Relaxed structures: Pb4As

Shear strain was applied to Pb4As between [100] and [001]. The strain is the decrease of the right angle between them, in hundredths of a radian. Only the atoms relaxed in the strained cells.

Pb4As (I4/mmm), unstable to distortion according to a learned potential, relaxed in PBE (Quantum ESPRESSO):
{"group": "I4/mmm", "cell": {"a": 3.706, "c": 21.729}, "sites": [["As", "2a", 0, 0, 0], ["Pb", "4e", 0, 0, 0.1991], ["Pb", "4e", 0, 0, 0.4205]]}

Pb4As (I4/mmm), +1.5% shear strain between [100] and [001], relaxed in PBE (Quantum ESPRESSO):
{"group": "C2/m", "cell": {"a": 21.986, "b": 3.705, "c": 3.706, "beta": 98.84}, "sites": [["As", "2a", 0, 0, 0], ["Pb", "4i", 0.0795, 0.5, 0.576], ["Pb", "4i", 0.1991, 0, 0.2029]]}

Pb4As (I4/mmm), +3% shear strain between [100] and [001], relaxed in PBE (Quantum ESPRESSO):
{"group": "C2/m", "cell": {"a": 21.933, "b": 3.705, "c": 3.706, "beta": 98.0}, "sites": [["As", "2a", 0, 0, 0], ["Pb", "4i", 0.0794, 0.5, 0.5721], ["Pb", "4i", 0.1992, 0, 0.2071]]}

Pb4As (I4/mmm), +4.5% shear strain between [100] and [001], relaxed in PBE (Quantum ESPRESSO):
{"group": "C2/m", "cell": {"a": 21.881, "b": 3.705, "c": 3.706, "beta": 97.16}, "sites": [["As", "2a", 0, 0, 0], ["Pb", "4i", 0.0793, 0.5, 0.5681], ["Pb", "4i", 0.1992, 0, 0.2114]]}
